Crystal record: Cu4Co3IrTe8 (R-3m)

Cu4Co3IrTe8 was modelled from AgIrTe2 (R-3m) by replacing 75% of the Ir by Co in an ordered pattern, then replacing Ag by Cu.

How was it computed?
The geometry is from r2SCAN (our DFT code, 500 eV cutoff) under symmetry constraints. Values from PBEsol (our DFT code) and the machine-learned potential SevenNet-l3i5 follow a separate relaxation.

Computing times, on virtual CPUs of a shared AMD EPYC server
Method | k-points | One run
r2SCAN (our DFT code) | 5×5×5 | 94 s on 2 CPUs
r2SCAN (VASP) | 5×5×5 | not given
PBEsol (our DFT code) | 5×5×5 | 76 s on 1 CPU
r2SCAN+rVV10 (our DFT code) | 5×5×5 | 51 s on 2 CPUs
HSE06 (our DFT code) | 5×5×5 | 56 s on 16 CPUs
SevenNet-l3i5 | n/a | under 1 s on 1 CPU
One run is the wall time to compute the 16-atom cell from scratch, at fixed geometry with those k-points, plus any analysis of its bands, orbitals and charges, which differs between methods.

A machine-learned potential finds that this structure, once disturbed, distorts and gains at least 38 meV per atom. The properties listed below are for a state with no moment on Co. The density of states is a broadened average over interpolated bands, and can be 20% or more from the value at the Fermi level itself.

Where are the atoms?
The crystal is trigonal (R-3m). Its primitive cell in fractional coordinates:
a, b, c = 7.755, 7.755, 8.745 Å; α, β, γ = 90°, 116.32°, 120°
Cu 0 0 0
Cu 0 0.5 0
Cu 0.5 0 0
Cu 0.5 0.5 0
Te 0.2128 0.1002 0.3255
Te 0.2128 0.6127 0.3255
Te 0.7177 0.1089 0.3266
Te 0.7254 0.6127 0.3255
Te 0.2746 0.3873 0.6745
Te 0.2823 0.8911 0.6734
Te 0.7872 0.3873 0.6745
Te 0.7872 0.8998 0.6745
Co 0 0 0.5
Co 0 0.5 0.5
Co 0.5 0 0.5
Ir 0.5 0.5 0.5

What is known of its stability?
At 0 K, PBEsol finds it unstable, with imaginary vibration at the zone centre (down to 58i cm⁻¹). In r2SCAN it is unstable against its elements.

What does the calculation predict?
Property | r2SCAN | PBEsol | SevenNet-l3i5
Formation energy (eV/atom) | 0.038 | 0.084 | 0.038
Volume per atom (Å³) | 24.45 | 23.56 | 24.26
Bulk modulus (GPa) | n/a | 71 | 69
Density of states within 0.4 eV of E_F (states/eV per atom) | 0.30 | 0.43 | n/a

It has no band gap in r2SCAN, and the states at the Fermi level are mainly Te p and Co d. r2SCAN-L in the program VASP has no result, as it failed a test of convergence.